Relaxed structures: NbMo2ReS8

In NbMo2ReS8, one S atom in 16 (next to 1 Mo and 2 Nb) was replaced by N, F or I. All runs used one cell of 24 atoms, in which the atoms and the lattice relaxed.

NbMo2ReS8 (Pmm2), relaxed in r2SCAN+D3(BJ)-ATM:
{"group": "Pmm2", "cell": {"a": 3.241, "b": 12.048, "c": 5.567}, "sites": [["Mo", "1a", 0, 0, 0.3351], ["Mo", "1b", 0, 0.5, 0.6711], ["Nb", "1c", 0.5, 0, 0.8314], ["Re", "1d", 0.5, 0.5, 0.163], ["S", "2g", 0, 0.1302, 0.6627], ["S", "2g", 0, 0.3762, 0.329], ["S", "2h", 0.5, 0.1279, 0.172], ["S", "2h", 0.5, 0.3728, 0.836]]}

N substituting for S (next to 1 Mo and 2 Nb) in NbMo2ReS8 (Pmm2), 1 in 16, relaxed in r2SCAN+D3(BJ):
24
Lattice="-3.2175 0.0022 -5.5331 3.2175 0.0022 -5.5331 0 -11.9859 0.0049" pbc="T T T"
S 0 -4.478 -9.251
S 0 -7.478 -9.244
Mo 0 -11.947 -9.1
N 0 -10.965 -7.38
Mo 0 -5.974 -7.355
S 0 -1.696 -7.396
Nb -1.528 -11.916 -6.518
Nb 1.528 -11.916 -6.518
S -1.605 -7.52 -6.447
S 1.605 -7.52 -6.447
S -1.612 -4.44 -6.441
S 1.612 -4.44 -6.441
S -1.629 -10.401 -4.556
S 1.629 -10.401 -4.556
Re -1.607 -5.985 -4.635
Re 1.607 -5.985 -4.635
S -1.618 -1.472 -4.585
S 1.618 -1.472 -4.585
Mo 0 -11.931 -3.676
S 0 -7.482 -3.714
S 0 -4.48 -3.713
S 0 -1.506 -1.864
S 0 -10.361 -1.848
Mo 0 -5.985 -1.824

N substituting for S (next to 1 Mo and 2 Nb) in NbMo2ReS8 (Pmm2), 1 in 16, relaxed in rVV10:
24
Lattice="-3.2625 0.0037 -5.6151 3.2625 0.0037 -5.6151 0 -12.0823 0.0083" pbc="T T T"
S 0 -7.548 -9.378
S 0 -4.501 -9.384
Mo 0 -12.038 -9.239
N 0 -11.06 -7.487
Mo 0 -6.021 -7.459
S 0 -1.715 -7.508
Nb -1.555 -12.008 -6.61
Nb 1.555 -12.008 -6.61
S -1.627 -7.593 -6.541
S 1.627 -7.593 -6.541
S -1.634 -4.461 -6.535
S 1.634 -4.461 -6.535
Re -1.626 -6.032 -4.703
Re 1.626 -6.032 -4.703
S -1.639 -1.49 -4.657
S 1.639 -1.49 -4.657
S -1.647 -10.471 -4.622
S 1.647 -10.471 -4.622
S 0 -7.556 -3.762
S 0 -4.5 -3.76
Mo 0 -12.024 -3.727
S 0 -10.432 -1.873
S 0 -1.524 -1.891
Mo 0 -6.033 -1.845

N substituting for S (next to 1 Mo and 2 Nb) in NbMo2ReS8 (Pmm2), 1 in 16, relaxed in r2SCAN+D3(BJ)-ATM:
24
Lattice="-3.2241 0.0032 -5.5417 3.2241 0.0032 -5.5417 0 -12.0785 0.0071" pbc="T T T"
S 0 -7.514 -9.259
S 0 -4.526 -9.266
Mo 0 -12.038 -9.114
N 0 -11.063 -7.393
Mo 0 -6.016 -7.364
S 0 -1.699 -7.409
Nb -1.533 -12.012 -6.528
Nb 1.533 -12.012 -6.528
S -1.608 -7.562 -6.454
S 1.608 -7.562 -6.454
S -1.615 -4.483 -6.448
S 1.615 -4.483 -6.448
S -1.631 -10.494 -4.563
S 1.631 -10.494 -4.563
Re -1.606 -6.027 -4.64
Re 1.606 -6.027 -4.64
S -1.621 -1.473 -4.592
S 1.621 -1.473 -4.592
Mo 0 -12.024 -3.68
S 0 -7.525 -3.715
S 0 -4.523 -3.714
S 0 -1.509 -1.869
S 0 -10.455 -1.849
Mo 0 -6.028 -1.821

N substituting for S (next to 1 Mo and 2 Nb) in NbMo2ReS8 (Pmm2), 1 in 16, relaxed in HSE06+D3(BJ):
24
Lattice="-3.1605 0.0017 -5.4399 3.1605 0.0017 -5.4399 0 -11.5729 0.0039" pbc="T T T"
S 0 -7.275 -9.079
S 0 -4.272 -9.091
Mo 0 -11.532 -8.941
N 0 -10.52 -7.254
S 0 -1.682 -7.267
Mo 0 -5.767 -7.231
Nb -1.492 -11.505 -6.41
Nb 1.492 -11.505 -6.41
S -1.574 -7.316 -6.342
S 1.574 -7.316 -6.342
S -1.586 -4.235 -6.334
S 1.586 -4.235 -6.334
Re -1.582 -5.781 -4.558
Re 1.582 -5.781 -4.558
S -1.608 -9.996 -4.481
S 1.608 -9.996 -4.481
S -1.598 -1.473 -4.506
S 1.598 -1.473 -4.506
Mo 0 -11.522 -3.629
S 0 -7.278 -3.647
S 0 -4.273 -3.647
S 0 -9.963 -1.828
Mo 0 -5.781 -1.789
S 0 -1.502 -1.841

F substituting for S (next to 1 Mo and 2 Nb) in NbMo2ReS8 (Pmm2), 1 in 16, relaxed in r2SCAN+D3(BJ):
24
Lattice="-3.2061 0.0037 -5.5206 3.2061 0.0037 -5.5206 0 -12.0101 0.0082" pbc="T T T"
Mo 0 -11.995 -9.182
S 0 -7.483 -9.226
S 0 -4.498 -9.228
S 0 -1.56 -7.38
F 0 -10.742 -7.348
Mo 0 -5.991 -7.327
Nb -1.595 -11.983 -6.432
Nb 1.595 -11.983 -6.432
S -1.6 -7.539 -6.432
S 1.6 -7.539 -6.432
S -1.603 -4.448 -6.428
S 1.603 -4.448 -6.428
S -1.606 -10.43 -4.552
S 1.606 -10.43 -4.552
Re -1.592 -5.997 -4.632
Re 1.592 -5.997 -4.632
S -1.626 -1.525 -4.588
S 1.626 -1.525 -4.588
Mo 0 -11.992 -3.67
S 0 -7.498 -3.698
S 0 -4.495 -3.697
S 0 -10.404 -1.853
Mo 0 -5.999 -1.808
S 0 -1.549 -1.832

F substituting for S (next to 1 Mo and 2 Nb) in NbMo2ReS8 (Pmm2), 1 in 16, relaxed in rVV10:
24
Lattice="-3.2497 0.006 -5.6025 3.2497 0.006 -5.6025 0 -12.1147 0.0133" pbc="T T T"
S 0 -7.561 -9.359
S 0 -4.522 -9.359
Mo 0 -12.092 -9.312
S 0 -1.574 -7.488
F 0 -10.821 -7.445
Mo 0 -6.043 -7.432
Nb -1.618 -12.082 -6.519
Nb 1.618 -12.082 -6.519
S -1.622 -7.619 -6.53
S 1.622 -7.619 -6.53
S -1.625 -4.474 -6.525
S 1.625 -4.474 -6.525
Re -1.621 -6.05 -4.707
Re 1.621 -6.05 -4.707
S -1.648 -1.543 -4.656
S 1.648 -1.543 -4.656
S -1.628 -10.508 -4.613
S 1.628 -10.508 -4.613
S 0 -7.573 -3.753
S 0 -4.525 -3.75
Mo 0 -12.093 -3.717
S 0 -10.485 -1.872
S 0 -1.567 -1.857
Mo 0 -6.053 -1.827

F substituting for S (next to 1 Mo and 2 Nb) in NbMo2ReS8 (Pmm2), 1 in 16, relaxed in r2SCAN+D3(BJ)-ATM:
24
Lattice="-3.2129 0.0046 -5.5283 3.2129 0.0046 -5.5283 0 -12.1136 0.0101" pbc="T T T"
Mo 0 -12.1 -9.191
S 0 -7.529 -9.24
S 0 -4.547 -9.241
F 0 -10.851 -7.354
S 0 -1.56 -7.389
Mo 0 -6.039 -7.337
Nb -1.598 -12.089 -6.438
Nb 1.598 -12.089 -6.438
S -1.604 -7.586 -6.442
S 1.604 -7.586 -6.442
S -1.607 -4.497 -6.438
S 1.607 -4.497 -6.438
S -1.609 -10.536 -4.555
S 1.609 -10.536 -4.555
Re -1.598 -6.045 -4.64
Re 1.598 -6.045 -4.64
S -1.63 -1.526 -4.594
S 1.63 -1.526 -4.594
Mo 0 -12.097 -3.672
S 0 -7.543 -3.706
S 0 -4.547 -3.704
S 0 -10.512 -1.852
Mo 0 -6.048 -1.81
S 0 -1.55 -1.833

F substituting for S (next to 1 Mo and 2 Nb) in NbMo2ReS8 (Pmm2), 1 in 16, relaxed in HSE06+D3(BJ):
24
Lattice="-3.1425 0.0039 -5.4168 3.1425 0.0039 -5.4168 0 -11.6111 0.0087" pbc="T T T"
S 0 -4.291 -9.053
Mo 0 -11.594 -9.009
S 0 -7.289 -9.049
F 0 -10.336 -7.213
Mo 0 -5.789 -7.193
S 0 -1.566 -7.243
Nb -1.564 -11.586 -6.307
Nb 1.564 -11.586 -6.307
S -1.566 -7.34 -6.315
S 1.566 -7.34 -6.315
S -1.572 -4.246 -6.309
S 1.572 -4.246 -6.309
S -1.573 -10.031 -4.466
S 1.573 -10.031 -4.466
Re -1.555 -5.798 -4.542
Re 1.555 -5.798 -4.542
S -1.593 -1.526 -4.5
S 1.593 -1.526 -4.5
Mo 0 -11.591 -3.602
S 0 -7.309 -3.621
S 0 -4.285 -3.62
S 0 -10.003 -1.819
Mo 0 -5.799 -1.778
S 0 -1.556 -1.802

I substituting for S (next to 1 Mo and 2 Nb) in NbMo2ReS8 (Pmm2), 1 in 16, relaxed in r2SCAN+D3(BJ):
24
Lattice="-3.2482 -0.0109 -5.5733 3.2482 -0.0109 -5.5733 0 -12.3954 -0.0242" pbc="T T T"
S 0 -7.579 -9.385
S 0 -4.669 -9.376
Mo 0 -0.135 -9.326
I 0 -10.522 -7.492
S 0 -1.643 -7.459
Mo 0 -6.132 -7.432
S -1.634 -7.631 -6.476
S 1.634 -7.631 -6.476
S -1.622 -4.613 -6.491
S 1.622 -4.613 -6.491
Nb -1.654 -0.148 -6.494
Nb 1.654 -0.148 -6.494
S -1.617 -10.988 -4.658
S 1.617 -10.988 -4.658
Re -1.496 -6.119 -4.619
Re 1.496 -6.119 -4.619
S -1.632 -1.685 -4.619
S 1.632 -1.685 -4.619
S 0 -7.703 -3.698
S 0 -4.539 -3.702
Mo 0 -0.141 -3.72
S 0 -10.961 -1.919
Mo 0 -6.116 -1.903
S 0 -1.707 -1.876

I substituting for S (next to 1 Mo and 2 Nb) in NbMo2ReS8 (Pmm2), 1 in 16, relaxed in rVV10:
24
Lattice="-3.2928 -0.0123 -5.6546 3.2928 -0.0123 -5.6546 0 -12.4917 -0.0275" pbc="T T T"
S 0 -7.66 -9.522
S 0 -4.698 -9.513
Mo 0 -0.134 -9.463
I 0 -10.584 -7.604
S 0 -1.661 -7.566
Mo 0 -6.186 -7.543
S -1.657 -7.708 -6.573
S 1.657 -7.708 -6.573
S -1.645 -4.644 -6.589
S 1.645 -4.644 -6.589
Nb -1.678 -0.147 -6.588
Nb 1.678 -0.147 -6.588
S -1.639 -11.058 -4.731
S 1.639 -11.058 -4.731
Re -1.514 -6.173 -4.685
Re 1.514 -6.173 -4.685
S -1.654 -1.706 -4.687
S 1.654 -1.706 -4.687
S 0 -7.791 -3.751
S 0 -4.561 -3.757
Mo 0 -0.137 -3.774
S 0 -11.032 -1.949
Mo 0 -6.17 -1.938
S 0 -1.727 -1.902

I substituting for S (next to 1 Mo and 2 Nb) in NbMo2ReS8 (Pmm2), 1 in 16, relaxed in r2SCAN+D3(BJ)-ATM:
24
Lattice="-3.2536 -0.0113 -5.5817 3.2536 -0.0113 -5.5817 0 -12.5169 -0.0249" pbc="T T T"
S 0 -7.634 -9.399
S 0 -4.726 -9.391
Mo 0 -0.141 -9.34
I 0 -10.641 -7.505
S 0 -1.647 -7.47
Mo 0 -6.187 -7.443
S -1.634 -7.685 -6.486
S 1.634 -7.685 -6.486
S -1.624 -4.669 -6.5
S 1.624 -4.669 -6.5
Nb -1.657 -0.154 -6.505
Nb 1.657 -0.154 -6.505
S -1.619 -11.119 -4.666
S 1.619 -11.119 -4.666
Re -1.498 -6.174 -4.625
Re 1.498 -6.174 -4.625
S -1.636 -1.692 -4.627
S 1.636 -1.692 -4.627
S 0 -7.757 -3.702
S 0 -4.594 -3.706
Mo 0 -0.15 -3.726
S 0 -11.092 -1.925
Mo 0 -6.171 -1.904
S 0 -1.714 -1.879

I substituting for S (next to 1 Mo and 2 Nb) in NbMo2ReS8 (Pmm2), 1 in 16, relaxed in HSE06+D3(BJ):
24
Lattice="-3.1842 -0.0113 -5.4597 3.1842 -0.0113 -5.4597 0 -11.9445 -0.0255" pbc="T T T"
S 0 -7.369 -9.207
S 0 -4.454 -9.192
Mo 0 -0.126 -9.13
I 0 -10.096 -7.342
Mo 0 -5.921 -7.29
S 0 -1.651 -7.304
S -1.604 -7.42 -6.352
S 1.604 -7.42 -6.352
S -1.588 -4.397 -6.371
S 1.588 -4.397 -6.371
Nb -1.617 -0.135 -6.359
Nb 1.617 -0.135 -6.359
S -1.586 -10.517 -4.561
S 1.586 -10.517 -4.561
Re -1.453 -5.905 -4.525
Re 1.453 -5.905 -4.525
S -1.596 -1.667 -4.52
S 1.596 -1.667 -4.52
S 0 -7.513 -3.614
S 0 -4.304 -3.618
Mo 0 -0.119 -3.642
S 0 -10.487 -1.875
Mo 0 -5.903 -1.864
S 0 -1.689 -1.837
